Relaxed structures: Zn2HfSnO6

Biaxial strain was applied to Zn2HfSnO6 in the (0001) plane. Positive strain is tensile. The atoms and the rest of the lattice relaxed, so that the only stress is the imposed one.

Zn2HfSnO6 (R3), -2% biaxial strain in the (0001) plane, relaxed in PBEsol (Quantum ESPRESSO) (doubtful):
{"group": "R3", "cell": {"a": 5.173, "c": 14.478}, "sites": [["Hf", "3a", 0, 0, 0.9987], ["O", "9b", 0.0111, 0.6991, 0.595], ["O", "9b", 0.0143, 0.3125, 0.0963], ["Sn", "3a", 0, 0, 0.5015], ["Zn", "3a", 0, 0, 0.2107], ["Zn", "3a", 0, 0, 0.7181]]}

Zn2HfSnO6 (R3), -1% biaxial strain in the (0001) plane, relaxed in PBEsol (Quantum ESPRESSO) (doubtful):
{"group": "R3", "cell": {"a": 5.225, "c": 14.339}, "sites": [["Hf", "3a", 0, 0, 0.0018], ["O", "9b", 0.0328, 0.6789, 0.0722], ["O", "9b", 0.0355, 0.3538, 0.5709], ["Sn", "3a", 0, 0, 0.4989], ["Zn", "3a", 0, 0, 0.2796], ["Zn", "3a", 0, 0, 0.7874]]}

Zn2HfSnO6 (R3), +1% biaxial strain in the (0001) plane, relaxed in PBEsol (Quantum ESPRESSO) (doubtful):
{"group": "R3", "cell": {"a": 5.331, "c": 14.067}, "sites": [["Hf", "3a", 0, 0, 0.0025], ["O", "9b", 0.0326, 0.6809, 0.0735], ["O", "9b", 0.0354, 0.3524, 0.5722], ["Sn", "3a", 0, 0, 0.4996], ["Zn", "3a", 0, 0, 0.2744], ["Zn", "3a", 0, 0, 0.7834]]}

Zn2HfSnO6 (R3), +2% biaxial strain in the (0001) plane, relaxed in PBEsol (Quantum ESPRESSO) (doubtful):
{"group": "R3", "cell": {"a": 5.384, "c": 13.937}, "sites": [["Hf", "3a", 0, 0, 0.0028], ["O", "9b", 0.0319, 0.6821, 0.0744], ["O", "9b", 0.0349, 0.3513, 0.5731], ["Sn", "3a", 0, 0, 0.4997], ["Zn", "3a", 0, 0, 0.2709], ["Zn", "3a", 0, 0, 0.7812]]}

Zn2HfSnO6 (R3), +2% biaxial strain in the (0001) plane, other dimensions held, relaxed in PBEsol (Quantum ESPRESSO) (doubtful):
{"group": "R3", "cell": {"a": 5.384, "c": 14.201}, "sites": [["Hf", "3a", 0, 0, 0.0005], ["O", "9b", 0.0072, 0.6437, 0.753], ["O", "9b", 0.0325, 0.3434, 0.5781], ["Sn", "3a", 0, 0, 0.4993], ["Zn", "3a", 0, 0, 0.2251], ["Zn", "3a", 0, 0, 0.779]]}
